Relaxed structures: SnGeS2Se2

Sheets with different numbers of (100) layers were taken from layered SnGeS2Se2, stacked as in the bulk. Indices refer to the conventional cell of the ordered crystal (Pm). On the hexagonal axes of the simpler crystal in which Ge and Sn aren't told apart, (100) is of the type {0001}. Each sheet stands free in vacuum, and its atoms and in-plane lattice relaxed.

A sheet of SnGeS2Se2 (Pm), 1 layer, relaxed in PBE+D3(BJ):
6
Lattice="6.2918 0 0 0 3.6299 0 0 0 16.041" pbc="T T F"
S 1.979 0 6.504
S 5.343 1.815 6.557
Sn 3.146 1.815 7.926
Ge 0.004 0 7.975
Se 4.274 0 9.536
Se 0.983 1.815 9.516

A sheet of SnGeS2Se2 (Pm), 2 layers, relaxed in PBE+D3(BJ):
12
Lattice="6.3015 0 0 0 3.6326 0 0 0 21.9129" pbc="T T F"
S 1.986 0 6.506
S 5.345 1.816 6.562
Sn 3.148 1.816 7.932
Ge 0.006 0 7.975
Se 4.277 0 9.545
Se 0.982 1.816 9.505
S 1.992 0 12.372
S 5.351 1.816 12.433
Ge 0.003 0 13.846
Sn 3.154 1.816 13.796
Se 4.281 0 15.406
Se 0.989 1.816 15.381

A sheet of SnGeS2Se2 (Pm), 3 layers, relaxed in PBE+D3(BJ):
18
Lattice="6.304 0 0 0 3.6334 0 0 0 27.7847" pbc="T T F"
S 1.991 0 6.507
S 5.351 1.817 6.562
Sn 3.154 1.817 7.932
Ge 0.009 0 7.975
Se 4.283 0 9.544
Se 0.986 1.817 9.505
S 1.996 0 12.372
S 5.347 1.817 12.437
Ge 0.005 0 13.846
Sn 3.153 1.817 13.801
Se 4.279 0 15.414
Se 0.986 1.817 15.37
S 1.988 0 18.245
S 5.35 1.817 18.306
Ge 0 0 19.72
Sn 3.151 1.817 19.668
Se 4.278 0 21.278
Se 0.986 1.817 21.254

A sheet of SnGeS2Se2 (Pm), 4 layers, relaxed in PBE+D3(BJ):
24
Lattice="6.3031 0 0 0 3.6329 0 0 0 33.6565" pbc="T T F"
S 1.993 0 6.48
S 5.352 1.816 6.535
Ge 0.011 0 7.948
Sn 3.155 1.816 7.905
Se 4.285 0 9.518
Se 0.988 1.816 9.48
S 1.995 0 12.36
S 5.346 1.816 12.424
Ge 0.004 0 13.835
Sn 3.152 1.816 13.79
Se 4.279 0 15.403
Se 0.985 1.816 15.36
S 1.997 0 18.254
S 5.35 1.816 18.319
Ge 0.008 0 19.73
Sn 3.156 1.816 19.683
Se 4.281 0 21.297
Se 0.989 1.816 21.255
S 1.986 0 24.144
S 5.347 1.816 24.205
Ge 6.3 0 25.619
Sn 3.148 1.816 25.567
Se 4.274 0 27.178
Se 0.983 1.816 27.153
